Relaxed structures: CuAlO2

Films of CuAlO2 with (11-20) faces were cut to different thicknesses. Each has the bulk's composition, and bare surfaces. The in-plane lattice was held at the bulk's, and all atoms relaxed.

The (11-20) surface of CuAlO2 (P63/mmc), 4.3 Å film, relaxed in PBEsol (GPAW):
24
Lattice="11.3418 0 0 0 4.9489 0 0 0 15.8496" pbc="T T F"
O 6.633 1.005 6.461
O 10.38 1.005 6.461
O 0.962 3.944 6.461
O 4.709 3.944 6.461
Cu 8.506 1.024 6.559
Al 0 2.474 6.643
Al 5.671 2.474 6.643
Cu 2.835 3.925 6.559
Al 0 0 7.925
Al 5.671 0 7.925
O 1.003 1.561 7.925
Cu 2.835 1.594 7.925
O 4.667 1.561 7.925
O 6.674 3.388 7.925
Cu 8.506 3.355 7.925
O 10.338 3.388 7.925
Al 0 2.474 9.206
Al 5.671 2.474 9.206
Cu 8.506 1.024 9.291
Cu 2.835 3.925 9.291
O 6.633 1.005 9.389
O 10.38 1.005 9.389
O 0.962 3.944 9.389
O 4.709 3.944 9.389

The (11-20) surface of CuAlO2 (P63/mmc), 5.7 Å film, relaxed in PBEsol (GPAW):
32
Lattice="11.3418 0 0 0 4.9489 0 0 0 17.2744" pbc="T T F"
O 6.63 1.025 6.42
O 10.383 1.025 6.42
O 0.959 3.924 6.42
O 4.712 3.924 6.42
Cu 8.506 1.045 6.53
Cu 2.835 3.904 6.53
Al 0 2.474 6.765
Al 5.671 2.474 6.765
Al 0 0 7.697
Al 5.671 0 7.697
O 0.991 1.561 7.974
Cu 2.835 1.582 8.032
O 4.68 1.561 7.974
O 6.662 3.388 7.974
Cu 8.506 3.367 8.032
O 10.351 3.388 7.974
Cu 8.506 0.893 9.242
Cu 2.835 4.056 9.242
O 6.662 0.914 9.3
O 10.351 0.914 9.3
O 0.991 4.035 9.3
O 4.68 4.035 9.3
Al 0 2.474 9.577
Al 5.671 2.474 9.577
Al 0 0 10.509
Al 5.671 0 10.509
Cu 2.835 1.43 10.744
Cu 8.506 3.519 10.744
O 0.959 1.45 10.855
O 4.712 1.45 10.855
O 6.63 3.499 10.855
O 10.383 3.499 10.855

The (11-20) surface of CuAlO2 (P63/mmc), 7.1 Å film, relaxed in PBEsol (GPAW):
40
Lattice="11.3418 0 0 0 4.9489 0 0 0 18.6992" pbc="T T F"
O 6.633 1.003 6.446
O 10.38 1.003 6.446
O 0.962 3.946 6.446
O 4.709 3.946 6.446
Cu 8.506 1.022 6.556
Cu 2.835 3.927 6.556
Al 0 2.474 6.684
Al 5.671 2.474 6.684
Al 0 0 7.817
Al 5.671 0 7.817
O 0.991 1.596 7.939
O 4.68 1.596 7.939
O 6.662 3.353 7.939
O 10.351 3.353 7.939
Cu 2.835 1.623 7.998
Cu 8.506 3.326 7.998
O 6.629 0.843 9.35
O 10.384 0.843 9.35
Cu 8.506 0.854 9.35
Al 0 2.474 9.35
Al 5.671 2.474 9.35
O 0.958 4.106 9.35
Cu 2.835 4.094 9.35
O 4.713 4.106 9.35
Cu 2.835 1.623 10.701
Cu 8.506 3.326 10.701
O 0.991 1.596 10.76
O 4.68 1.596 10.76
O 6.662 3.353 10.76
O 10.351 3.353 10.76
Al 0 0 10.882
Al 5.671 0 10.882
Al 0 2.474 12.016
Al 5.671 2.474 12.016
Cu 8.506 1.022 12.144
Cu 2.835 3.927 12.144
O 6.633 1.003 12.254
O 10.38 1.003 12.254
O 0.962 3.946 12.254
O 4.709 3.946 12.254
